Relaxed structures: Mo6PtAl

In Mo6PtAl, one Pt atom in 4 was replaced by Ga or Ag. All runs used one cell of 32 atoms, in which the atoms and the lattice relaxed.

Ga substituting for Pt in Mo6PtAl (Pm-3), 1 in 4, relaxed in PBEsol (VASP):
{"group": "Im-3", "cell": {"a": 9.876}, "sites": [["Al", "8c", 0.25, 0.25, 0.25], ["Ga", "2a", 0, 0, 0], ["Mo", "24g", 0, 0.2493, 0.1268], ["Mo", "24g", 0, 0.2503, 0.373], ["Pt", "6b", 0, 0, 0.5]]}

Ag substituting for Pt in Mo6PtAl (Pm-3), 1 in 4, relaxed in PBEsol (VASP):
{"group": "Im-3", "cell": {"a": 9.892}, "sites": [["Ag", "2a", 0, 0, 0], ["Al", "8c", 0.25, 0.25, 0.25], ["Mo", "24g", 0, 0.2503, 0.3728], ["Mo", "24g", 0, 0.2514, 0.1274], ["Pt", "6b", 0, 0, 0.5]]}
